Relaxed structures: NaAlF4

Films of NaAlF4 with (110) faces were cut to different thicknesses. Each has the bulk's composition, and bare surfaces. The in-plane lattice was held at the bulk's, and all atoms relaxed.

NaAlF4 (Cmcm), relaxed in r2SCAN (VASP):
{"group": "Cmcm", "cell": {"a": 3.615, "b": 14.882, "c": 5.238}, "sites": [["Al", "4c", 0, 0.0853, 0.75], ["F", "4a", 0, 0, 0], ["F", "4c", 0, 0.4188, 0.25], ["F", "8f", 0, 0.1705, 0.5122], ["Na", "4c", 0, 0.3043, 0.75]]}

NaAlF4 (Cmcm), relaxed in PBEsol (VASP):
{"group": "Cmcm", "cell": {"a": 3.637, "b": 15.004, "c": 5.274}, "sites": [["Al", "4c", 0, 0.0848, 0.75], ["F", "4a", 0, 0, 0], ["F", "4c", 0, 0.4193, 0.25], ["F", "8f", 0, 0.1697, 0.513], ["Na", "4c", 0, 0.3047, 0.75]]}

The (110) surface of NaAlF4 (Cmcm), 3.5 Å film, relaxed in r2SCAN (VASP):
12
Lattice="5.2377 0 0 0 7.6586 0 0 0 15.9646" pbc="T T F"
F 1.309 0.746 6.165
Na 3.928 2.52 7.043
F 2.731 4.404 7.529
F 5.125 4.404 7.529
Al 1.309 0.429 7.817
F 0 6.808 7.982
F 2.619 6.808 7.982
Al 3.928 5.529 8.147
F 0.112 1.554 8.435
F 2.506 1.554 8.435
Na 1.309 3.438 8.922
F 3.928 5.212 9.799

The (110) surface of NaAlF4 (Cmcm), 3.5 Å film, relaxed in PBEsol (VASP):
12
Lattice="5.2741 0 0 0 7.7191 0 0 0 15.9646" pbc="T T F"
F 1.319 0.733 6.143
Na 3.956 2.545 7.042
F 2.754 4.447 7.538
F 5.157 4.447 7.538
Al 1.319 0.426 7.804
F 0 6.862 7.982
F 2.637 6.862 7.982
Al 3.956 5.579 8.161
F 0.117 1.558 8.426
F 2.52 1.558 8.426
Na 1.319 3.461 8.923
F 3.956 5.272 9.822

The (110) surface of NaAlF4 (Cmcm), 7.1 Å film, relaxed in r2SCAN (VASP):
24
Lattice="5.2377 0 0 0 7.6586 0 0 0 19.4996" pbc="T T F"
F 1.309 1.116 6.555
Na 3.928 2.344 7.152
F 2.743 4.356 7.628
F 5.114 4.356 7.628
F 2.674 6.822 7.645
F 5.183 6.822 7.645
Al 3.928 5.579 7.985
Al 1.309 0.357 8.104
F 0.061 1.461 8.755
F 2.558 1.461 8.755
Na 1.309 3.409 8.994
F 3.928 5.665 9.734
F 1.309 7.102 9.766
Na 3.928 1.699 10.505
F 2.679 3.647 10.745
F 5.177 3.647 10.745
Al 3.928 4.751 11.396
Al 1.309 7.187 11.514
F 0.124 0.752 11.872
F 2.495 0.752 11.872
F 0.055 5.945 11.855
F 2.564 5.945 11.855
Na 1.309 2.764 12.347
F 3.928 3.992 12.945

The (110) surface of NaAlF4 (Cmcm), 7.1 Å film, relaxed in PBEsol (VASP):
24
Lattice="5.2741 0 0 0 7.7191 0 0 0 19.4996" pbc="T T F"
F 1.319 1.087 6.513
Na 3.956 2.372 7.117
F 2.764 4.4 7.599
F 5.148 4.4 7.599
F 2.695 6.874 7.646
F 5.216 6.874 7.646
Al 3.956 5.622 7.975
Al 1.319 0.365 8.084
F 0.065 1.483 8.723
F 2.572 1.483 8.723
Na 1.319 3.463 9.003
F 3.956 5.682 9.732
F 1.319 7.186 9.767
Na 3.956 1.685 10.497
F 2.702 3.665 10.777
F 5.209 3.665 10.777
Al 3.956 4.783 11.416
Al 1.319 7.245 11.525
F 0.127 0.749 11.9
F 2.511 0.749 11.9
F 0.058 5.994 11.853
F 2.579 5.994 11.853
Na 1.319 2.776 12.382
F 3.956 4.061 12.987

The (110) surface of NaAlF4 (Cmcm), 10.6 Å film, relaxed in r2SCAN (VASP):
36
Lattice="5.2377 0 0 0 7.6586 0 0 0 23.0345" pbc="T T F"
F 1.309 1.015 6.547
Na 3.928 2.383 7.057
F 2.724 4.375 7.418
F 5.133 4.375 7.418
F 2.673 6.832 7.795
F 5.183 6.832 7.795
Al 3.928 5.549 7.865
Al 1.309 0.429 8.168
F 0.054 1.595 8.699
F 2.565 1.595 8.699
Na 1.309 3.524 9.045
F 3.928 5.255 9.572
F 1.309 7.402 9.901
Na 3.928 1.587 10.477
F 2.694 3.507 10.996
F 5.163 3.507 10.996
Al 3.928 4.73 11.337
F 0 5.958 11.517
F 2.619 5.958 11.517
Al 1.309 7.186 11.697
F 0.075 0.75 12.038
F 2.544 0.75 12.038
Na 1.309 2.671 12.557
F 3.928 4.514 13.134
F 1.309 6.662 13.462
Na 3.928 0.734 13.99
F 2.673 2.662 14.335
F 5.184 2.662 14.335
Al 3.928 3.828 14.866
F 0.054 5.085 15.24
F 2.565 5.085 15.24
Al 1.309 6.367 15.17
F 0.105 7.541 15.616
F 2.514 7.541 15.616
Na 1.309 1.875 15.977
F 3.928 3.243 16.487

The (110) surface of NaAlF4 (Cmcm), 10.6 Å film, relaxed in PBEsol (VASP):
36
Lattice="5.2741 0 0 0 7.7191 0 0 0 23.0345" pbc="T T F"
F 1.319 0.994 6.507
Na 3.956 2.393 7.015
F 2.746 4.419 7.381
F 5.165 4.419 7.381
Al 3.956 5.593 7.844
F 2.695 6.882 7.777
F 5.216 6.882 7.777
Al 1.319 0.427 8.141
F 0.058 1.604 8.666
F 2.579 1.604 8.666
Na 1.319 3.564 9.015
F 3.956 5.289 9.561
F 1.319 7.462 9.888
Na 3.956 1.594 10.459
F 2.715 3.543 10.998
F 5.196 3.543 10.998
Al 3.956 4.769 11.34
F 0 6.005 11.517
F 2.637 6.005 11.517
Al 1.319 7.242 11.694
F 0.078 0.749 12.036
F 2.559 0.749 12.036
Na 1.319 2.697 12.576
F 3.956 4.548 13.147
F 1.319 6.721 13.474
Na 3.956 0.728 14.019
F 2.695 2.688 14.369
F 5.216 2.688 14.369
Al 3.956 3.864 14.893
Al 1.319 6.417 15.191
F 0.058 5.129 15.258
F 2.579 5.129 15.258
F 0.109 7.591 15.654
F 2.528 7.591 15.654
Na 1.319 1.898 16.02
F 3.956 3.298 16.527
